Relaxed structures: LiScPdGe

The amount of Lu in LiScPdGe was varied, by putting it in place of one Sc atom in cells of 32 and 16 atoms. In each cell the atoms and the lattice relaxed.

LiScPdGe (F-43m), relaxed in HSE06 (VASP):
{"group": "F-43m", "cell": {"a": 6.255}, "sites": [["Ge", "4d", 0.25, 0.25, 0.75], ["Li", "4a", 0, 0, 0], ["Pd", "4b", 0, 0, 0.5], ["Sc", "4c", 0.25, 0.25, 0.25]]}

LiScPdGe (F-43m), relaxed in WC (GPAW):
{"group": "F-43m", "cell": {"a": 6.228}, "sites": [["Ge", "4d", 0.25, 0.25, 0.75], ["Li", "4a", 0, 0, 0], ["Pd", "4b", 0, 0, 0.5], ["Sc", "4c", 0.25, 0.25, 0.25]]}

LiScPdGe (F-43m), relaxed in r2SCAN+rVV10 (VASP):
{"group": "F-43m", "cell": {"a": 6.234}, "sites": [["Ge", "4d", 0.25, 0.25, 0.75], ["Li", "4a", 0, 0, 0], ["Pd", "4b", 0, 0, 0.5], ["Sc", "4c", 0.25, 0.25, 0.25]]}

Lu substituting for Sc in LiScPdGe (F-43m), 12.5% Lu, relaxed in HSE06 (VASP):
{"group": "F-43m", "cell": {"a": 12.552}, "sites": [["Ge", "4a", 0, 0, 0], ["Ge", "4b", 0, 0, 0.5], ["Ge", "24g", 0.0009, 0.25, 0.25], ["Li", "16e", 0.1226, 0.1226, 0.6226], ["Li", "16e", 0.1247, 0.1247, 0.1247], ["Lu", "4d", 0.25, 0.25, 0.75], ["Pd", "16e", 0.1227, 0.1227, 0.8773], ["Pd", "16e", 0.1248, 0.1248, 0.3752], ["Sc", "4c", 0.25, 0.25, 0.25], ["Sc", "24f", 0, 0, 0.2496]]}

Lu substituting for Sc in LiScPdGe (F-43m), 12.5% Lu, relaxed in PBEsol (VASP):
{"group": "F-43m", "cell": {"a": 12.461}, "sites": [["Ge", "4a", 0, 0, 0], ["Ge", "4b", 0, 0, 0.5], ["Ge", "24g", 0.0007, 0.25, 0.25], ["Li", "16e", 0.1228, 0.1228, 0.6228], ["Li", "16e", 0.1248, 0.1248, 0.1248], ["Lu", "4d", 0.25, 0.25, 0.75], ["Pd", "16e", 0.123, 0.123, 0.877], ["Pd", "16e", 0.1248, 0.1248, 0.3752], ["Sc", "4c", 0.25, 0.25, 0.25], ["Sc", "24f", 0, 0, 0.2498]]}

Lu substituting for Sc in LiScPdGe (F-43m), 12.5% Lu, relaxed in r2SCAN (VASP):
{"group": "F-43m", "cell": {"a": 12.548}, "sites": [["Ge", "4a", 0, 0, 0], ["Ge", "4b", 0, 0, 0.5], ["Ge", "24g", 0.0006, 0.25, 0.25], ["Li", "16e", 0.1226, 0.1226, 0.6226], ["Li", "16e", 0.1249, 0.1249, 0.1249], ["Lu", "4d", 0.25, 0.25, 0.75], ["Pd", "16e", 0.1229, 0.1229, 0.8771], ["Pd", "16e", 0.1248, 0.1248, 0.3752], ["Sc", "4c", 0.25, 0.25, 0.25], ["Sc", "24f", 0, 0, 0.2496]]}

Lu substituting for Sc in LiScPdGe (F-43m), 25% Lu, relaxed in HSE06 (VASP):
{"group": "P-43m", "cell": {"a": 6.299}, "sites": [["Ge", "1a", 0, 0, 0], ["Ge", "3c", 0, 0.5, 0.5], ["Li", "4e", 0.2447, 0.2447, 0.7553], ["Lu", "1b", 0.5, 0.5, 0.5], ["Pd", "4e", 0.245, 0.245, 0.245], ["Sc", "3d", 0, 0, 0.5]]}

Lu substituting for Sc in LiScPdGe (F-43m), 25% Lu, relaxed in PBEsol (VASP):
{"group": "P-43m", "cell": {"a": 6.25}, "sites": [["Ge", "1a", 0, 0, 0], ["Ge", "3c", 0, 0.5, 0.5], ["Li", "4e", 0.2451, 0.2451, 0.7549], ["Lu", "1b", 0.5, 0.5, 0.5], ["Pd", "4e", 0.2457, 0.2457, 0.2457], ["Sc", "3d", 0, 0, 0.5]]}

Lu substituting for Sc in LiScPdGe (F-43m), 25% Lu, relaxed in WC (GPAW):
{"group": "P-43m", "cell": {"a": 6.267}, "sites": [["Ge", "1a", 0, 0, 0], ["Ge", "3c", 0, 0.5, 0.5], ["Li", "4e", 0.2447, 0.2447, 0.7553], ["Lu", "1b", 0.5, 0.5, 0.5], ["Pd", "4e", 0.2456, 0.2456, 0.2456], ["Sc", "3d", 0, 0, 0.5]]}

Lu substituting for Sc in LiScPdGe (F-43m), 25% Lu, relaxed in r2SCAN+rVV10 (VASP):
{"group": "P-43m", "cell": {"a": 6.274}, "sites": [["Ge", "1a", 0, 0, 0], ["Ge", "3c", 0, 0.5, 0.5], ["Li", "4e", 0.2453, 0.2453, 0.7547], ["Lu", "1b", 0.5, 0.5, 0.5], ["Pd", "4e", 0.2456, 0.2456, 0.2456], ["Sc", "3d", 0, 0, 0.5]]}
